Relaxed structures: InB3N4

Films of InB3N4 with (11-20) faces were cut to different thicknesses. Each has the bulk's composition, and bare surfaces. Indices refer to the conventional cell of the ordered crystal (P3m1). The in-plane lattice was held at the bulk's, and all atoms relaxed.

InB3N4 (P3m1), relaxed in HSE06:
{"group": "P3m1", "cell": {"a": 2.768, "c": 9.483}, "sites": [["B", "1a", 0, 0, 0.493], ["B", "1c", "2/3", "1/3", 0.2746], ["B", "1c", "2/3", "1/3", 0.7128], ["In", "1a", 0, 0, 0.9924], ["N", "1a", 0, 0, 0.3322], ["N", "1a", 0, 0, 0.7669], ["N", "1c", "2/3", "1/3", 0.1191], ["N", "1c", "2/3", "1/3", 0.5509]]}

The (11-20) surface of InB3N4 (P3m1), 4.1 Å film, relaxed in HSE06:
24
Lattice="9.4835 0 0 0 4.7941 0 0 0 15.7556" pbc="T T F"
In 0.042 2.414 6.105
N 8.308 4.098 6.134
N 2.102 2.439 6.593
N 6.314 2.518 6.659
B 7.021 3.825 6.705
N 4.182 3.884 6.664
B 4.907 2.604 6.821
B 2.769 3.735 6.819
N 6.425 0.026 7.878
B 2.613 1.583 7.878
N 4.256 1.57 7.878
B 6.955 1.642 7.878
N 8.494 1.753 7.878
In 9.442 4.725 7.878
N 2.137 4.786 7.878
B 4.794 4.792 7.878
B 4.907 2.604 8.935
B 2.769 3.735 8.937
N 6.314 2.518 9.097
B 7.021 3.825 9.051
N 4.182 3.884 9.091
N 2.102 2.439 9.162
N 8.308 4.098 9.621
In 0.042 2.414 9.651

The (11-20) surface of InB3N4 (P3m1), 4.1 Å film, relaxed in PBEsol:
24
Lattice="9.5775 0 0 0 4.7732 0 0 0 15.7556" pbc="T T F"
In 0.052 2.391 6.102
N 8.383 4.077 6.143
N 2.133 2.431 6.596
N 6.369 2.506 6.657
B 7.088 3.808 6.706
N 4.222 3.872 6.662
B 4.955 2.591 6.818
B 2.8 3.73 6.815
N 2.17 0.006 7.878
B 4.839 0.003 7.878
N 6.48 0.032 7.878
B 2.639 1.579 7.878
N 4.298 1.561 7.878
B 7.016 1.624 7.878
N 8.561 1.739 7.878
In 9.554 4.696 7.878
B 4.955 2.591 8.938
B 2.8 3.73 8.941
B 7.088 3.808 9.05
N 6.369 2.506 9.099
N 4.222 3.872 9.094
N 2.133 2.431 9.16
N 8.383 4.077 9.613
In 0.052 2.391 9.653

The (11-20) surface of InB3N4 (P3m1), 4.1 Å film, relaxed in r2SCAN:
24
Lattice="9.5416 0 0 0 4.8068 0 0 0 15.7556" pbc="T T F"
In 0.042 2.41 6.09
N 8.353 4.107 6.135
N 2.118 2.452 6.594
N 6.349 2.527 6.652
B 7.062 3.832 6.695
N 4.207 3.894 6.658
B 4.939 2.613 6.812
B 2.789 3.748 6.808
B 4.825 0.003 7.878
N 6.459 0.028 7.878
B 2.629 1.588 7.878
N 4.284 1.576 7.878
B 6.999 1.642 7.878
N 8.539 1.752 7.878
In 9.509 4.732 7.878
N 2.157 4.806 7.878
B 4.939 2.613 8.944
B 2.789 3.748 8.947
N 6.349 2.527 9.103
B 7.062 3.832 9.06
N 4.207 3.894 9.097
N 2.118 2.452 9.162
N 8.353 4.107 9.62
In 0.042 2.41 9.666

The (11-20) surface of InB3N4 (P3m1), 5.5 Å film, relaxed in HSE06 (doubtful: the cells may differ in a second way, such as a distortion that only some of them made, so their differences needn't come from the stated change):
32
Lattice="9.4835 0 0 0 4.7941 0 0 0 17.1334" pbc="T T F"
In 0.047 2.335 5.801
N 8.389 4.049 5.817
N 2.006 2.539 6.427
B 7.066 3.892 6.408
B 4.905 2.6 6.65
N 6.357 2.637 6.573
N 4.169 3.806 6.601
B 2.71 3.772 6.66
B 4.917 0.206 6.822
B 2.703 1.354 6.783
N 4.162 1.401 6.848
N 6.371 0.246 6.929
N 1.972 0.139 6.999
B 7.077 1.508 7.065
N 8.478 1.66 7.554
In 9.436 4.61 7.622
In 9.436 2.213 9.511
N 8.478 4.057 9.579
N 1.972 2.536 10.134
B 7.077 3.905 10.069
N 6.371 2.643 10.204
B 4.917 2.603 10.311
N 4.162 3.798 10.285
B 2.703 3.751 10.351
B 4.905 0.203 10.484
B 2.71 1.374 10.473
N 4.169 1.409 10.532
N 6.357 0.24 10.56
N 2.006 0.142 10.706
B 7.066 1.495 10.725
N 8.389 1.652 11.316
In 0.047 4.733 11.332

The (11-20) surface of InB3N4 (P3m1), 5.5 Å film, relaxed in PBEsol (doubtful: the cells may differ in a second way, such as a distortion that only some of them made, so their differences needn't come from the stated change):
32
Lattice="9.5775 0 0 0 4.7732 0 0 0 17.1334" pbc="T T F"
In 0.051 2.324 5.811
N 8.462 4.044 5.843
N 2.032 2.524 6.44
B 7.131 3.877 6.437
N 6.412 2.623 6.582
N 4.208 3.789 6.621
B 4.954 2.586 6.676
B 2.743 3.751 6.695
B 2.734 1.35 6.834
B 4.964 0.202 6.87
N 4.202 1.396 6.909
N 6.426 0.242 6.975
N 2.01 0.133 7.075
B 7.142 1.502 7.088
N 8.549 1.657 7.562
In 9.547 4.594 7.635
In 9.547 2.207 9.498
N 8.549 4.043 9.572
B 7.142 3.889 10.045
N 2.01 2.52 10.058
N 6.426 2.628 10.158
N 4.202 3.783 10.224
B 4.964 2.588 10.263
B 2.734 3.737 10.299
B 2.743 1.364 10.438
B 4.954 0.2 10.457
N 4.208 1.402 10.513
N 6.412 0.237 10.552
N 2.032 0.137 10.694
B 7.131 1.49 10.697
N 8.462 1.658 11.291
In 0.051 4.711 11.322

The (11-20) surface of InB3N4 (P3m1), 5.5 Å film, relaxed in r2SCAN (doubtful: the cells may differ in a second way, such as a distortion that only some of them made, so their differences needn't come from the stated change):
32
Lattice="9.5416 0 0 0 4.8068 0 0 0 17.1334" pbc="T T F"
In 0.053 2.331 5.808
N 8.43 4.054 5.841
B 7.103 3.897 6.436
N 2.018 2.556 6.486
N 6.39 2.644 6.606
N 4.195 3.819 6.643
B 4.934 2.611 6.692
B 2.732 3.787 6.704
B 2.724 1.368 6.828
B 4.944 0.21 6.859
N 4.189 1.409 6.892
N 1.997 0.149 7.034
N 6.405 0.245 6.951
B 7.116 1.507 7.082
N 8.523 1.651 7.557
In 9.508 4.615 7.636
In 9.508 2.212 9.498
N 8.523 4.054 9.576
N 1.997 2.552 10.1
B 7.116 3.91 10.051
N 6.405 2.649 10.183
N 4.189 3.813 10.242
B 4.944 2.613 10.274
B 2.724 3.772 10.306
B 4.934 0.207 10.442
B 2.732 1.384 10.429
N 6.39 0.24 10.527
N 4.195 1.415 10.49
N 2.018 0.153 10.647
B 7.103 1.494 10.697
N 8.43 1.65 11.292
In 0.053 4.735 11.326

The (11-20) surface of InB3N4 (P3m1), 6.9 Å film, relaxed in HSE06:
40
Lattice="9.4835 0 0 0 4.7941 0 0 0 18.5112" pbc="T T F"
In 9.446 2.397 5.884
N 8.196 4.077 5.967
B 6.983 3.82 6.74
N 1.995 2.519 6.752
N 6.276 2.524 6.782
N 4.161 3.861 6.835
B 4.887 2.593 6.985
B 2.753 3.773 6.976
In 0.017 4.703 7.544
N 8.484 1.696 7.614
B 6.969 1.609 7.842
N 2.155 0.039 7.921
N 6.431 0.014 7.87
B 2.65 1.605 7.91
N 4.267 1.561 7.926
B 4.82 4.782 7.923
In 0.107 2.304 9.256
N 2.227 2.391 9.256
B 4.863 2.359 9.256
N 6.466 2.355 9.256
B 2.694 4.009 9.256
N 4.313 4.03 9.256
B 7.011 4 9.256
N 8.51 4.076 9.256
N 2.155 0.039 10.59
N 6.431 0.014 10.642
B 2.65 1.605 10.601
N 4.267 1.561 10.585
B 4.82 4.782 10.588
B 6.969 1.609 10.669
N 8.484 1.696 10.897
In 0.017 4.703 10.967
B 4.887 2.593 11.526
B 2.753 3.773 11.535
N 6.276 2.524 11.729
N 4.161 3.861 11.676
N 1.995 2.519 11.759
B 6.983 3.82 11.771
N 8.196 4.077 12.544
In 9.446 2.397 12.627

The (11-20) surface of InB3N4 (P3m1), 6.9 Å film, relaxed in PBEsol:
40
Lattice="9.5775 0 0 0 4.7732 0 0 0 18.5112" pbc="T T F"
In 9.52 2.339 5.836
N 8.27 4.062 5.986
B 7.051 3.809 6.748
N 2.013 2.516 6.778
N 6.336 2.514 6.786
N 4.203 3.848 6.835
B 4.938 2.58 6.98
B 2.785 3.765 6.973
In 0.04 4.666 7.534
N 8.554 1.688 7.627
B 7.035 1.598 7.849
N 6.488 0.021 7.876
N 2.191 0.051 7.925
B 2.68 1.603 7.904
N 4.312 1.552 7.926
B 4.867 4.768 7.924
In 0.132 2.285 9.256
N 2.262 2.394 9.256
B 4.907 2.361 9.256
N 6.524 2.353 9.256
B 2.722 3.995 9.256
N 4.358 4.01 9.256
B 7.073 3.978 9.256
N 8.583 4.054 9.256
N 6.488 0.021 10.635
N 2.191 0.051 10.587
B 2.68 1.603 10.607
N 4.312 1.552 10.585
B 4.867 4.768 10.587
B 7.035 1.598 10.662
N 8.554 1.688 10.884
In 0.04 4.666 10.977
B 4.938 2.58 11.531
B 2.785 3.765 11.539
N 2.013 2.516 11.733
N 6.336 2.514 11.725
N 4.203 3.848 11.676
B 7.051 3.809 11.763
N 8.27 4.062 12.525
In 9.52 2.339 12.675

The (11-20) surface of InB3N4 (P3m1), 6.9 Å film, relaxed in r2SCAN:
40
Lattice="9.5416 0 0 0 4.8068 0 0 0 18.5112" pbc="T T F"
In 9.485 2.372 5.834
N 8.236 4.086 5.97
B 7.021 3.829 6.731
N 2 2.541 6.771
N 6.311 2.531 6.775
N 4.188 3.871 6.829
B 4.918 2.601 6.974
B 2.774 3.791 6.967
In 0.029 4.703 7.527
N 8.532 1.696 7.611
B 7.016 1.611 7.832
N 2.176 0.049 7.917
N 6.467 0.016 7.865
B 2.669 1.616 7.904
N 4.296 1.568 7.92
B 4.852 4.797 7.918
In 0.115 2.301 9.256
N 2.246 2.407 9.256
B 4.899 2.361 9.256
N 6.504 2.361 9.256
B 2.714 4.03 9.256
N 4.34 4.049 9.256
B 7.061 4.012 9.256
N 8.561 4.083 9.256
N 2.176 0.049 10.594
N 6.467 0.016 10.646
B 2.669 1.616 10.607
N 4.296 1.568 10.591
B 4.852 4.797 10.593
B 7.016 1.611 10.679
N 8.532 1.696 10.9
In 0.029 4.703 10.984
B 4.918 2.601 11.537
B 2.774 3.791 11.544
N 2 2.541 11.74
N 6.311 2.531 11.736
N 4.188 3.871 11.683
B 7.021 3.829 11.78
N 8.236 4.086 12.541
In 9.485 2.372 12.678
